Relaxed structures: Ga3AsN2

One point defect at a time was put into Ga3AsN2: Ga vacancy (3-fold site); Ga interstitial. The perfect cell has 36 atoms. Its lattice was held, and the atoms relaxed.

Ga3AsN2 (Cmc21), relaxed in r2SCAN+D3(BJ):
{"group": "Cmc2_1", "cell": {"a": 10.334, "b": 5.914, "c": 5.581}, "sites": [["As", "4a", 0, 0.1734, 0.3768], ["Ga", "4a", 0, 0.2285, 0.9527], ["Ga", "8b", 0.192, 0.3517, 0.5254], ["N", "8b", 0.1759, 0.3461, 0.8798]]}

A neutral Ga interstitial in Ga3AsN2 (Cmc21), 36-atom cell, relaxed in r2SCAN:
37
Lattice="0 -5.9371 -5.6014 -5.1858 2.9685 -5.6014 5.1858 2.9685 -5.6014" pbc="T T T"
As -1.758 -1.003 -14.761
N 1.613 -0.881 -14.712
N 0.063 2.033 -14.475
N 0.106 -2.042 -11.978
As 3.488 -1.928 -12.014
N -3.629 -1.92 -11.898
N 1.622 0.965 -11.913
N 0.061 3.917 -11.88
As -1.73 1.09 -11.841
Ga -1.703 -1.379 -11.497
Ga 1.522 -0.85 -11.255
Ga 0.319 2.157 -11.077
N 1.702 -0.821 -9.335
As -1.749 -1.012 -9.13
As 3.374 1.976 -9.055
N 0.069 2.068 -9.122
N -3.555 2.094 -8.982
Ga 0.309 -2.134 -8.871
Ga -1.741 1.377 -8.702
Ga 3.395 -1.598 -8.641
Ga 1.423 0.849 -8.352
Ga 0.239 3.873 -8.346
Ga -3.701 -2.087 -8.247
Ga 1.301 -2.749 -6.943
N 1.607 0.866 -6.368
As -1.838 1.03 -6.371
Ga 3.409 1.631 -5.941
Ga -1.756 -1.328 -5.817
N 0.038 -2.053 -5.672
Ga 0.194 2.033 -5.717
Ga -3.782 2.162 -5.49
Ga 1.409 -0.74 -5.276
Ga 0.049 -3.946 -5.154
N 0.026 1.923 -3.807
Ga -1.746 1.379 -3.197
Ga 0.211 -2.041 -2.651
Ga 1.405 0.941 -2.743

A neutral Ga interstitial in Ga3AsN2 (Cmc21), 36-atom cell, relaxed in PBEsol:
37
Lattice="0 -5.934 -5.5903 -5.179 2.967 -5.5903 5.179 2.967 -5.5903" pbc="T T T"
As -1.76 -0.997 -14.723
N 1.604 -0.87 -14.682
N 0.059 2.039 -14.44
As 3.487 -1.948 -12.001
N 0.114 -2.046 -11.949
N -3.63 -1.924 -11.872
N 1.623 0.957 -11.889
N 0.063 3.91 -11.854
As -1.71 1.089 -11.792
Ga -1.7 -1.396 -11.482
Ga 1.527 -0.857 -11.23
Ga 0.346 2.162 -11.045
N 1.698 -0.816 -9.31
As -1.755 -0.994 -9.107
N 0.079 2.075 -9.098
As 3.369 1.982 -9.047
N -3.557 2.095 -8.962
Ga 0.298 -2.124 -8.858
Ga -1.737 1.401 -8.697
Ga 3.386 -1.587 -8.613
Ga 1.419 0.849 -8.33
Ga 0.243 3.876 -8.324
Ga -3.705 -2.084 -8.229
Ga 1.326 -2.758 -6.941
N 1.603 0.854 -6.356
As -1.844 1.028 -6.359
Ga 3.402 1.609 -5.931
Ga -1.749 -1.337 -5.83
N 0.037 -2.059 -5.673
Ga 0.198 2.029 -5.708
Ga -3.79 2.168 -5.474
Ga 1.399 -0.747 -5.267
Ga 0.043 -3.946 -5.144
N 0.027 1.929 -3.797
Ga -1.749 1.392 -3.208
Ga 1.39 0.937 -2.733
Ga 0.211 -2.038 -2.643

A neutral Ga interstitial in Ga3AsN2 (Cmc21), 36-atom cell, relaxed in r2SCAN+D3(BJ):
37
Lattice="0 -5.9144 -5.5811 -5.1668 2.9572 -5.5811 5.1668 2.9572 -5.5811" pbc="T T T"
As -1.751 -0.999 -14.709
N 1.606 -0.877 -14.659
N 0.062 2.026 -14.42
As 3.476 -1.923 -11.974
N 0.106 -2.034 -11.935
N -3.616 -1.913 -11.852
N 1.617 0.961 -11.87
As -1.719 1.087 -11.793
N 0.06 3.903 -11.837
Ga -1.696 -1.375 -11.453
Ga 1.517 -0.849 -11.215
Ga 0.322 2.15 -11.035
N 1.697 -0.818 -9.302
As -1.742 -1.007 -9.092
N 0.07 2.06 -9.088
As 3.361 1.969 -9.024
N -3.543 2.087 -8.947
Ga 0.307 -2.127 -8.839
Ga -1.735 1.374 -8.673
Ga 3.382 -1.591 -8.607
Ga 1.416 0.844 -8.322
Ga 0.238 3.859 -8.316
Ga -3.687 -2.079 -8.217
Ga 1.303 -2.741 -6.917
N 1.601 0.86 -6.347
As -1.836 1.026 -6.348
Ga 3.395 1.624 -5.922
Ga -1.748 -1.323 -5.8
N 0.038 -2.046 -5.651
Ga 0.192 2.024 -5.7
Ga -3.771 2.156 -5.468
Ga 1.403 -0.736 -5.256
Ga 0.047 -3.934 -5.135
N 0.027 1.914 -3.796
Ga -1.739 1.375 -3.19
Ga 1.399 0.939 -2.731
Ga 0.21 -2.032 -2.641
